Relaxed structures: Sc10Ga3Bi3

One point defect at a time was put into Sc10Ga3Bi3: Bi vacancy; Sc interstitial; O interstitial. The perfect cell has 32 atoms. Its lattice was held, and the atoms relaxed.

Sc10Ga3Bi3 (P-62m), relaxed in r2SCAN:
{"group": "P-62m", "cell": {"a": 8.286, "c": 6.087}, "sites": [["Bi", "3g", 0, 0.6006, 0.5], ["Ga", "3f", 0, 0.39, 0], ["Sc", "3f", 0, 0.7613, 0], ["Sc", "3g", 0, 0.2337, 0.5], ["Sc", "4h", "1/3", "2/3", 0.2327]]}

Sc10Ga3Bi3 (P-62m), relaxed in PBEsol:
{"group": "P-62m", "cell": {"a": 8.225, "c": 5.995}, "sites": [["Bi", "3g", 0, 0.5997, 0.5], ["Ga", "3f", 0, 0.3912, 0], ["Sc", "3f", 0, 0.7625, 0], ["Sc", "3g", 0, 0.2331, 0.5], ["Sc", "4h", "1/3", "2/3", 0.2338]]}

Sc10Ga3Bi3 (P-62m), relaxed in r2SCAN+rVV10:
{"group": "P-62m", "cell": {"a": 8.263, "c": 6.055}, "sites": [["Bi", "3g", 0, 0.6005, 0.5], ["Ga", "3f", 0, 0.3902, 0], ["Sc", "3f", 0, 0.7615, 0], ["Sc", "3g", 0, 0.2338, 0.5], ["Sc", "4h", "1/3", "2/3", 0.233]]}

A neutral Bi vacancy in Sc10Ga3Bi3 (P-62m), 32-atom cell, relaxed in r2SCAN:
{"group": "Amm2", "cell": {"a": 12.173, "b": 14.353, "c": 8.286}, "sites": [["Bi", "2b", 0.5, 0, 0.401], ["Bi", "4d", 0, 0.1984, 0.8042], ["Bi", "4e", 0.5, 0.1995, 0.8001], ["Ga", "4c", 0.2476, 0, 0.6074], ["Ga", "8f", 0.2473, 0.1959, 0.1945], ["Sc", "2a", 0, 0, 0.7553], ["Sc", "2b", 0.5, 0, 0.7658], ["Sc", "4c", 0.2553, 0, 0.2406], ["Sc", "4d", 0, 0.1133, 0.1305], ["Sc", "4e", 0.5, 0.1171, 0.1173], ["Sc", "8f", 0.1301, 0.1589, 0.4924], ["Sc", "8f", 0.2474, 0.1192, 0.8813], ["Sc", "8f", 0.364, 0.1691, 0.5012]]}

A neutral Bi vacancy in Sc10Ga3Bi3 (P-62m), 32-atom cell, relaxed in PBEsol:
{"group": "Amm2", "cell": {"a": 11.99, "b": 14.246, "c": 8.225}, "sites": [["Bi", "2b", 0.5, 0, 0.4023], ["Bi", "4d", 0, 0.1996, 0.8037], ["Bi", "4e", 0.5, 0.1999, 0.7996], ["Ga", "4c", 0.2506, 0, 0.6074], ["Ga", "8f", 0.2462, 0.1968, 0.1947], ["Sc", "2a", 0, 0, 0.7609], ["Sc", "2b", 0.5, 0, 0.7666], ["Sc", "4c", 0.2547, 0, 0.2385], ["Sc", "4d", 0, 0.1129, 0.1293], ["Sc", "4e", 0.5, 0.1167, 0.1172], ["Sc", "8f", 0.1292, 0.1561, 0.4922], ["Sc", "8f", 0.2475, 0.1188, 0.8817], ["Sc", "8f", 0.3642, 0.1695, 0.5011]]}

A neutral Bi vacancy in Sc10Ga3Bi3 (P-62m), 32-atom cell, relaxed in r2SCAN+rVV10:
{"group": "Amm2", "cell": {"a": 12.111, "b": 14.311, "c": 8.263}, "sites": [["Bi", "2b", 0.5, 0, 0.4011], ["Bi", "4d", 0, 0.1985, 0.8042], ["Bi", "4e", 0.5, 0.1996, 0.8], ["Ga", "4c", 0.248, 0, 0.6074], ["Ga", "8f", 0.2473, 0.196, 0.1945], ["Sc", "2a", 0, 0, 0.7547], ["Sc", "2b", 0.5, 0, 0.7658], ["Sc", "4c", 0.2553, 0, 0.2403], ["Sc", "4d", 0, 0.1131, 0.1305], ["Sc", "4e", 0.5, 0.1171, 0.1173], ["Sc", "8f", 0.1299, 0.1586, 0.4924], ["Sc", "8f", 0.2475, 0.1191, 0.8815], ["Sc", "8f", 0.3642, 0.1691, 0.5012]]}

A neutral Sc interstitial in Sc10Ga3Bi3 (P-62m), 32-atom cell, relaxed in r2SCAN:
{"group": "P31m", "cell": {"a": 8.286, "c": 12.173}, "sites": [["Bi", "3c", 0, 0.3995, 0.755], ["Bi", "3c", 0, 0.4013, 0.2476], ["Ga", "3c", 0, 0.6101, 0.0002], ["Ga", "3c", 0, 0.6471, 0.4973], ["Sc", "1a", 0, 0, 0.4383], ["Sc", "2b", "1/3", "2/3", 0.115], ["Sc", "2b", "1/3", "2/3", 0.3806], ["Sc", "2b", "1/3", "2/3", 0.6201], ["Sc", "2b", "1/3", "2/3", 0.8839], ["Sc", "3c", 0, 0.2381, 0.9948], ["Sc", "3c", 0, 0.3108, 0.511], ["Sc", "3c", 0, 0.764, 0.7393], ["Sc", "3c", 0, 0.7682, 0.2346]]}

A neutral Sc interstitial in Sc10Ga3Bi3 (P-62m), 32-atom cell, relaxed in PBEsol:
{"group": "P31m", "cell": {"a": 8.225, "c": 11.99}, "sites": [["Bi", "3c", 0, 0.4023, 0.7524], ["Bi", "3c", 0, 0.4026, 0.2408], ["Ga", "3c", 0, 0.6079, 0.9966], ["Ga", "3c", 0, 0.6502, 0.4962], ["Sc", "1a", 0, 0, 0.4922], ["Sc", "2b", "1/3", "2/3", 0.1124], ["Sc", "2b", "1/3", "2/3", 0.3755], ["Sc", "2b", "1/3", "2/3", 0.6176], ["Sc", "2b", "1/3", "2/3", 0.8806], ["Sc", "3c", 0, 0.2367, 0.9963], ["Sc", "3c", 0, 0.3197, 0.4972], ["Sc", "3c", 0, 0.7686, 0.7363], ["Sc", "3c", 0, 0.769, 0.255]]}

A neutral Sc interstitial in Sc10Ga3Bi3 (P-62m), 32-atom cell, relaxed in r2SCAN+rVV10:
{"group": "P31m", "cell": {"a": 8.263, "c": 12.111}, "sites": [["Bi", "3c", 0, 0.3998, 0.7547], ["Bi", "3c", 0, 0.4019, 0.2467], ["Ga", "3c", 0, 0.6097, 0.0001], ["Ga", "3c", 0, 0.6472, 0.4966], ["Sc", "1a", 0, 0, 0.444], ["Sc", "2b", "1/3", "2/3", 0.1149], ["Sc", "2b", "1/3", "2/3", 0.38], ["Sc", "2b", "1/3", "2/3", 0.6199], ["Sc", "2b", "1/3", "2/3", 0.8836], ["Sc", "3c", 0, 0.2377, 0.9951], ["Sc", "3c", 0, 0.3118, 0.5093], ["Sc", "3c", 0, 0.7645, 0.7385], ["Sc", "3c", 0, 0.7685, 0.2376]]}

A neutral O interstitial in Sc10Ga3Bi3 (P-62m), 32-atom cell, relaxed in r2SCAN:
{"group": "P31m", "cell": {"a": 8.286, "c": 12.173}, "sites": [["Bi", "3c", 0, 0.3992, 0.749], ["Bi", "3c", 0, 0.403, 0.2483], ["Ga", "3c", 0, 0.6078, 0.4999], ["Ga", "3c", 0, 0.6091, 0.9989], ["O", "1a", 0, 0, 0.3739], ["Sc", "2b", "1/3", "2/3", 0.1157], ["Sc", "2b", "1/3", "2/3", 0.3828], ["Sc", "2b", "1/3", "2/3", 0.6157], ["Sc", "2b", "1/3", "2/3", 0.8829], ["Sc", "3c", 0, 0.2299, 0.4939], ["Sc", "3c", 0, 0.2385, 0.0013], ["Sc", "3c", 0, 0.7663, 0.7481], ["Sc", "3c", 0, 0.7761, 0.2636]]}

A neutral O interstitial in Sc10Ga3Bi3 (P-62m), 32-atom cell, relaxed in PBEsol:
{"group": "P31m", "cell": {"a": 8.225, "c": 11.99}, "sites": [["Bi", "3c", 0, 0.4, 0.7487], ["Bi", "3c", 0, 0.4038, 0.248], ["Ga", "3c", 0, 0.6067, 0.4999], ["Ga", "3c", 0, 0.608, 0.9988], ["O", "1a", 0, 0, 0.3751], ["Sc", "2b", "1/3", "2/3", 0.1161], ["Sc", "2b", "1/3", "2/3", 0.3823], ["Sc", "2b", "1/3", "2/3", 0.6163], ["Sc", "2b", "1/3", "2/3", 0.8822], ["Sc", "3c", 0, 0.2288, 0.4941], ["Sc", "3c", 0, 0.2377, 0.0008], ["Sc", "3c", 0, 0.7668, 0.7486], ["Sc", "3c", 0, 0.7764, 0.2637]]}

A neutral O interstitial in Sc10Ga3Bi3 (P-62m), 32-atom cell, relaxed in r2SCAN+rVV10:
{"group": "P31m", "cell": {"a": 8.263, "c": 12.111}, "sites": [["Bi", "3c", 0, 0.3994, 0.749], ["Bi", "3c", 0, 0.4031, 0.2484], ["Ga", "3c", 0, 0.6075, 0.4999], ["Ga", "3c", 0, 0.6089, 0.9991], ["O", "1a", 0, 0, 0.3741], ["Sc", "2b", "1/3", "2/3", 0.1159], ["Sc", "2b", "1/3", "2/3", 0.3827], ["Sc", "2b", "1/3", "2/3", 0.6159], ["Sc", "2b", "1/3", "2/3", 0.8828], ["Sc", "3c", 0, 0.2298, 0.494], ["Sc", "3c", 0, 0.2382, 0.0013], ["Sc", "3c", 0, 0.7663, 0.7482], ["Sc", "3c", 0, 0.7758, 0.2629]]}
